Crystal record: AlInGaSb3 (P-4m2)

This crystal was built from In2GaP3 (I-4m2; itself made from InP by substitution) by replacing P by Sb, then making a 1 + 1 superlattice of In and Al (100) planes ({110} on the underlying cubic axes).

We optimised the atoms and lattice with plane-wave PBE in VASP, keeping the symmetry. We then ran the hybrid HSE06 (VASP) on the result. For comparison we relaxed it with the machine-learned potential MACE-MPA-0.

Computing times, on virtual CPUs of a shared server
Method | k-points | One run
PBE (VASP) | 6×6×2 | 4.9 min on 1 CPU
HSE06 (VASP) | 3×3×1 | 4.4 min on 2 CPUs
MACE-MPA-0 | n/a | under 1 s on 1 CPU
One run is the wall time to compute the 12-atom cell from scratch, at fixed geometry with those k-points, plus any analysis of its bands, orbitals and charges, which differs between methods.

Method | Band gap (eV) | Formation energy (eV/atom) | Volume per atom (Å³) | Bulk modulus (GPa)
PBE | 0.00 | −0.136 | 32.18 | n/a
HSE06 | 0.74 | n/a | n/a | n/a
MACE-MPA-0 | n/a | −0.144 | 31.81 | 47

It has no band gap in PBE.

At 0 K, MACE-MPA-0 finds no imaginary vibration in a supercell of 48 atoms.

The crystal is tetragonal (P-4m2). Its primitive cell in extended XYZ format, in Å:
12
Lattice="0 0 4.4976 4.4976 0 0 0 19.0893 0" pbc="T T T"
Sb 2.249 4.984 0
Sb 0 14.105 2.249
Sb 2.249 17.575 0
Sb 0 8.018 2.249
Sb 2.249 11.071 0
Sb 0 1.515 2.249
Ga 0 0 0
Ga 2.249 9.545 2.249
Al 0 12.595 0
Al 0 6.494 0
In 2.249 3.247 2.249
In 2.249 15.843 2.249

Al has 4 Sb at 2.71 to 2.72 Å; In has 4 Sb at 2.84 Å; Ga has 4 Sb at 2.71 to 2.72 Å.